W3VS8 (P-6m2)

W3VS8 was modelled from W3MoS8 (P-6m2; itself made from WS2 by substitution) by replacing Mo by V.

The geometry is from PBE+D3(BJ) (VASP, 500 eV cutoff) under symmetry constraints.

Computing times, on virtual CPUs of a shared server
Method | k-points | One run
PBE+D3(BJ) (VASP) | 13×13×2 | 6.2 min on 16 CPUs
One run is the wall time to compute the 12-atom cell from scratch, at fixed geometry with those k-points, plus any analysis of its bands, orbitals and charges, which differs between methods.

The density of states is a broadened average over interpolated bands, and can be 20% or more from the value at the Fermi level itself. The formation energy's elemental references include the S8 molecule. The spins were started parallel, and another order may lie lower.

The crystal is hexagonal, P-6m2 (No. 187), with a = 3.150 Å, c = 23.950 Å. Its sites are S 2i (2/3, 1/3, 0.1815), 2g (0, 0, 0.0617), 2i (2/3, 1/3, 0.3130), 2g (0, 0, 0.4342); V 1e (2/3, 1/3, 0); W 2g (0, 0, 0.2473), 1f (2/3, 1/3, 1/2).

Formation energy (eV/atom): PBE+D3(BJ) gives −0.958
Spin moment per atom (μB): PBE+D3(BJ) gives 0.06
Volume per atom (Å³): PBE+D3(BJ) gives 17.15
Density of states within 0.4 eV of E_F (states/eV per atom): PBE+D3(BJ) gives 0.16

It has no band gap in PBE+D3(BJ), and the states at the Fermi level are mainly V d.